Relaxed structures: ZnSe

The amount of Ni in ZnSe was varied, by putting it in place of one Zn atom in cells of 32, 16 and 8 atoms. In each cell the atoms and the lattice relaxed.

ZnSe (F-43m), relaxed in LDA+U (VASP):
{"group": "F-43m", "cell": {"a": 5.504}, "sites": [["Se", "4d", 0.25, 0.25, 0.75], ["Zn", "4a", 0, 0, 0]]}

ZnSe (F-43m), relaxed in r2SCANh (VASP):
{"group": "F-43m", "cell": {"a": 5.661}, "sites": [["Se", "4d", 0.25, 0.25, 0.75], ["Zn", "4a", 0, 0, 0]]}

Ni substituting for Zn in ZnSe (F-43m), 6.25% Ni, spin-polarized, relaxed in r2SCAN (our DFT code):
{"group": "I-43m", "cell": {"a": 11.306}, "sites": [["Ni", "2a", 0, 0, 0], ["Se", "8c", 0.1219, 0.1219, 0.1219], ["Se", "24g", 0.1251, 0.3747, 0.3747], ["Zn", "6b", 0, 0, 0.5], ["Zn", "24g", 0.0004, 0.249, 0.249]]}

Ni substituting for Zn in ZnSe (F-43m), 6.25% Ni, spin-polarized, relaxed in PBEsol (our DFT code):
{"group": "I-43m", "cell": {"a": 11.234}, "sites": [["Ni", "2a", 0, 0, 0], ["Se", "8c", 0.1207, 0.1207, 0.1207], ["Se", "24g", 0.1252, 0.3746, 0.3746], ["Zn", "6b", 0, 0, 0.5], ["Zn", "24g", 0.0008, 0.2486, 0.2486]]}

Ni substituting for Zn in ZnSe (F-43m), 6.25% Ni, spin-polarized, relaxed in r2SCAN+rVV10 (our DFT code):
{"group": "I-43m", "cell": {"a": 11.255}, "sites": [["Ni", "2a", 0, 0, 0], ["Se", "8c", 0.1218, 0.1218, 0.1218], ["Se", "24g", 0.1251, 0.3747, 0.3747], ["Zn", "6b", 0, 0, 0.5], ["Zn", "24g", 0.0005, 0.249, 0.249]]}

Ni substituting for Zn in ZnSe (F-43m), 12.5% Ni, spin-polarized, relaxed in r2SCAN (our DFT code):
{"group": "F-43m", "cell": {"a": 11.278}, "sites": [["Ni", "4a", 0, 0, 0], ["Se", "16e", 0.1223, 0.1223, 0.8777], ["Se", "16e", 0.125, 0.125, 0.375], ["Zn", "4b", 0, 0, 0.5], ["Zn", "24g", 0.0007, 0.25, 0.75]]}

Ni substituting for Zn in ZnSe (F-43m), 12.5% Ni, spin-polarized, relaxed in PBEsol (our DFT code):
{"group": "F-43m", "cell": {"a": 11.195}, "sites": [["Ni", "4a", 0, 0, 0], ["Se", "16e", 0.1212, 0.1212, 0.8788], ["Se", "16e", 0.1251, 0.1251, 0.3749], ["Zn", "4b", 0, 0, 0.5], ["Zn", "24g", 0.0013, 0.25, 0.75]]}

Ni substituting for Zn in ZnSe (F-43m), 12.5% Ni, spin-polarized, relaxed in r2SCAN+rVV10 (our DFT code):
{"group": "F-43m", "cell": {"a": 11.226}, "sites": [["Ni", "4a", 0, 0, 0], ["Se", "16e", 0.1222, 0.1222, 0.8778], ["Se", "16e", 0.125, 0.125, 0.375], ["Zn", "4b", 0, 0, 0.5], ["Zn", "24g", 0.0008, 0.25, 0.75]]}

Ni substituting for Zn in ZnSe (F-43m), 25% Ni, spin-polarized, relaxed in r2SCAN (our DFT code):
{"group": "P-43m", "cell": {"a": 5.611}, "sites": [["Ni", "1a", 0, 0, 0], ["Se", "4e", 0.2448, 0.2448, 0.7552], ["Zn", "3c", 0, 0.5, 0.5]]}

Ni substituting for Zn in ZnSe (F-43m), 25% Ni, spin-polarized, relaxed in PBEsol (our DFT code):
{"group": "P-43m", "cell": {"a": 5.559}, "sites": [["Ni", "1a", 0, 0, 0], ["Se", "4e", 0.2425, 0.2425, 0.7575], ["Zn", "3c", 0, 0.5, 0.5]]}

Ni substituting for Zn in ZnSe (F-43m), 25% Ni, spin-polarized, relaxed in LDA+U (VASP):
{"group": "P-43m", "cell": {"a": 5.444}, "sites": [["Ni", "1a", 0, 0, 0], ["Se", "4e", 0.2439, 0.2439, 0.7561], ["Zn", "3c", 0, 0.5, 0.5]]}

Ni substituting for Zn in ZnSe (F-43m), 25% Ni, spin-polarized, relaxed in r2SCAN+rVV10 (our DFT code):
{"group": "P-43m", "cell": {"a": 5.585}, "sites": [["Ni", "1a", 0, 0, 0], ["Se", "4e", 0.2446, 0.2446, 0.7554], ["Zn", "3c", 0, 0.5, 0.5]]}

Ni substituting for Zn in ZnSe (F-43m), 25% Ni, spin-polarized, relaxed in r2SCANh (VASP) (doubtful: the run may have ended in a false, metastable or unconverged electronic or spin state):
{"group": "P-43m", "cell": {"a": 5.638}, "sites": [["Ni", "1a", 0, 0, 0], ["Se", "4e", 0.2478, 0.2478, 0.7522], ["Zn", "3c", 0, 0.5, 0.5]]}
